Monoclinic Ni2AlP from first principles

The starting structure is a calculated one from the Alexandria database (agm005749658).

Structure relaxed by r2SCAN in our DFT code. Also run on that structure: the hybrid HSE06 (our DFT code). Relaxed separately: PBEsol (our DFT code) and the machine-learned potential MACE-MPA-0.

Computing times, on virtual CPUs of a shared AMD EPYC server
Method | k-points | One run
r2SCAN (our DFT code) | 4×6×6 | 1.9 min on 1 CPU
r2SCAN (VASP) | 4×6×6 | not given
PBEsol (our DFT code) | 4×6×6 | 63 s on 1 CPU
r2SCAN+rVV10 (our DFT code) | 4×6×6 | 66 s on 1 CPU
HSE06 (our DFT code) | 4×6×6 | 2 min on 6 CPUs
HISS (our DFT code) | 4×6×6 | 74 s on 6 CPUs
MACE-MPA-0 | n/a | under 1 s on 1 CPU
PBEsol+DMFT (w2dynamics) | 8×6×6 | not given
One run is the wall time to compute the 16-atom cell from scratch, at fixed geometry with those k-points, plus any analysis of its bands, orbitals and charges, which differs between methods. DMFT's k-points and times are for primitive cells, which can have fewer atoms, and one run covers its bands and all the iterations of its loop.

The properties listed below are for a state with no moment on Ni. The formation energy's elemental references include orthorhombic P. HSE06 tends to make a metal's bands too wide and its moments too large, so a GGA is often nearer to measurement. The density of states is a broadened average over interpolated bands, and can be 20% or more from the value at the Fermi level itself.

Property | Method and value
Formation energy (eV/atom) | r2SCAN gives −0.565, PBEsol gives −0.619, MACE-MPA-0 gives −0.552
Volume per atom (Å³) | r2SCAN gives 12.20, PBEsol gives 12.09, MACE-MPA-0 gives 12.53
Bulk modulus (GPa) | PBEsol gives 167, MACE-MPA-0 gives 144
Density of states within 0.4 eV of E_F (states/eV per atom) | r2SCAN gives 0.30, HSE06 gives 0.22, PBEsol gives 0.33
Shear modulus (GPa) | PBEsol gives 74, MACE-MPA-0 gives 59
Debye temperature from elasticity (K) | PBEsol gives 509, MACE-MPA-0 gives 459
Highest phonon at Γ (cm⁻¹) | PBEsol gives 417, MACE-MPA-0 gives 386

It has no band gap in r2SCAN. It has none in HSE06 or HISS either. Dynamical mean-field theory (PBEsol+DMFT in w2dynamics; U = 8.5 eV and J = 0.93 eV on Ni d; a static U of 2 eV on P p) describes the paramagnet at 600 K. Such results depend on U and J, and some true Mott insulators stay metals. The paramagnet is a Fermi liquid. It has a mass enhancement of 1.1 and no large unscreened d moment.

At 0 K, PBEsol finds no imaginary vibration at the zone centre.

data_Ni2AlP
_symmetry_space_group_name_H-M 'P21/c'
_symmetry_Int_Tables_number 14
_cell_length_a 6.935
_cell_length_b 5.432
_cell_length_c 5.181
_cell_angle_alpha 90
_cell_angle_beta 90.88
_cell_angle_gamma 90
loop_
_atom_site_label
_atom_site_fract_x
_atom_site_fract_y
_atom_site_fract_z
Al1 0.6199 0.3752 0.315
P1 0.1368 0.4334 0.3176
Ni1 0.9076 0.3035 0.0056
Ni2 0.3442 0.3196 0.0109